Crystal record: YZnNiSn2 (I-4m2)

This crystal was derived from YZnNiGe2 (I-4m2) by replacing Ge by Sn.

How was it computed?
Our DFT code relaxed the cell in r2SCAN, with our DFT code's soft PAW datasets, plane waves to 500 eV, Gaussian smearing of 0.1 eV. A copy was also relaxed with the hybrid HSE06 (our DFT code), PBEsol (our DFT code) and the machine-learned potential SevenNet-0.

Computing times, on virtual CPUs of a shared AMD EPYC server
Method | k-points | One run
r2SCAN (our DFT code) | 10×10×10 | 67 s on 1 CPU
PBEsol (our DFT code) | 10×10×10 | 50 s on 1 CPU
r2SCAN+rVV10 (VASP) | 10×10×10 | not given
mTASK (VASP) | 10×10×10 | not given
HSE06 (our DFT code) | 8×8×8 | 51 s on 6 CPUs
SevenNet-0 | n/a | under 1 s on 1 CPU
PBEsol+DMFT (w2dynamics) | 10×10×10 | not given
One run is the wall time to compute the 5-atom cell from scratch, at fixed geometry with those k-points, plus any analysis of its bands, orbitals and charges, which differs between methods. DMFT's k-points and times are for primitive cells, which can have fewer atoms, and one run covers its bands and all the iterations of its loop.

A machine-learned potential finds that this structure, once disturbed, distorts and gains at least 59 meV per atom. The properties listed below are for a state with no moment on Ni. HSE06 tends to make a metal's bands too wide and its moments too large, so a GGA is often nearer to measurement. The density of states is a broadened average over interpolated bands, and can be 20% or more from the value at the Fermi level itself.

Where are the atoms?
data_YZnNiSn2
_symmetry_space_group_name_H-M 'I-4m2'
_symmetry_Int_Tables_number 119
_cell_length_a 4.251
_cell_length_b 4.251
_cell_length_c 11.361
_cell_angle_alpha 90
_cell_angle_beta 90
_cell_angle_gamma 90
loop_
_atom_site_label
_atom_site_fract_x
_atom_site_fract_y
_atom_site_fract_z
Ni1 0.5 0 0.25
Zn1 0 0.5 0.25
Sn1 0 0 0.3775
Y1 0 0 0

What does the calculation predict?
Method | Formation energy (eV/atom) | Volume per atom (Å³) | Density of states at E_F (states/eV per atom) | Highest phonon at Γ (cm⁻¹)
r2SCAN | −0.364 | 20.53 | 0.23 | 210
HSE06 | −0.412 | 20.54 | 0.18 | 211
PBEsol | −0.384 | 20.02 | 0.24 | 214
SevenNet-0 | −0.362 | 20.91 | n/a | 197

It has no band gap in r2SCAN, and the states at the Fermi level are mainly Y d, Sn p and Ni d. It has none in HSE06 either. Dynamical mean-field theory (PBEsol+DMFT in w2dynamics; U = 8.5 eV and J = 0.93 eV on Ni d) describes the paramagnet at 600 K. Such results depend on U and J. The paramagnet is a Fermi liquid. It has a mass enhancement of 1.1 and no large unscreened d moment.

What is known of its stability?
At 0 K, r2SCAN finds it unstable, with imaginary vibration at the zone centre (down to 55i cm⁻¹).